Relaxed structures: Ge

The amount of Mn in strained Ge was varied, by putting it in place of one Ge atom (site 1 of 2) in cells of 40, 16 and 8 atoms. In each cell the atoms and the lattice normal to the strained plane relaxed.

Ge (R-3), under +2.4% of biaxial strain in the (0001) plane, relaxed in PBE:
{"group": "R-3", "cell": {"a": 10.256, "c": 5.886}, "sites": [["Ge", "6c", 0, 0, 0.281], ["Ge", "18f", 0.0394, 0.2672, 0.2395]]}

Mn substituting for Ge (site 1 of 2) in Ge (R-3), under +2.4% of biaxial strain in the (0001) plane, 2.5% Mn, spin-polarized, relaxed in PBE:
{"group": "R3", "cell": {"a": 10.256, "c": 29.084}, "sites": [["Ge", "3a", 0, 0, 0.0558], ["Ge", "3a", 0, 0, 0.1445], ["Ge", "3a", 0, 0, 0.2572], ["Ge", "3a", 0, 0, 0.3456], ["Ge", "3a", 0, 0, 0.4565], ["Ge", "3a", 0, 0, 0.5455], ["Ge", "3a", 0, 0, 0.6579], ["Ge", "3a", 0, 0, 0.7491], ["Ge", "3a", 0, 0, 0.9315], ["Ge", "9b", 0.0353, 0.7689, 0.3527], ["Ge", "9b", 0.0389, 0.7727, 0.1536], ["Ge", "9b", 0.0435, 0.7734, 0.5527], ["Ge", "9b", 0.0439, 0.779, 0.9514], ["Ge", "9b", 0.044, 0.772, 0.7532], ["Ge", "9b", 0.101, 0.4002, 0.7154], ["Ge", "9b", 0.1026, 0.4031, 0.9139], ["Ge", "9b", 0.1057, 0.4044, 0.5141], ["Ge", "9b", 0.1073, 0.398, 0.3157], ["Ge", "9b", 0.1089, 0.401, 0.1162], ["Mn", "3a", 0, 0, 0.84]]}

Mn substituting for Ge (site 1 of 2) in Ge (R-3), under +2.4% of biaxial strain in the (0001) plane, 6.25% Mn, spin-polarized, relaxed in PBE:
{"group": "R3", "cell": {"a": 10.256, "c": 11.342}, "sites": [["Ge", "3a", 0, 0, 0.1687], ["Ge", "3a", 0, 0, 0.6291], ["Ge", "3a", 0, 0, 0.8586], ["Ge", "9b", 0.0355, 0.2624, 0.3791], ["Ge", "9b", 0.0379, 0.2638, 0.8786], ["Ge", "9b", 0.1057, 0.7107, 0.2773], ["Ge", "9b", 0.1146, 0.7115, 0.7788], ["Mn", "3a", 0, 0, 0.4023]]}

Mn substituting for Ge (site 1 of 2) in Ge (R-3), under +2.4% of biaxial strain in the (0001) plane, 12.5% Mn, spin-polarized, relaxed in PBE:
{"group": "R-3", "cell": {"a": 10.256, "c": 4.742}, "sites": [["Ge", "3a", 0, 0, 0], ["Ge", "18f", 0.0554, 0.2565, 0.6676], ["Mn", "3b", 0, 0, 0.5]]}
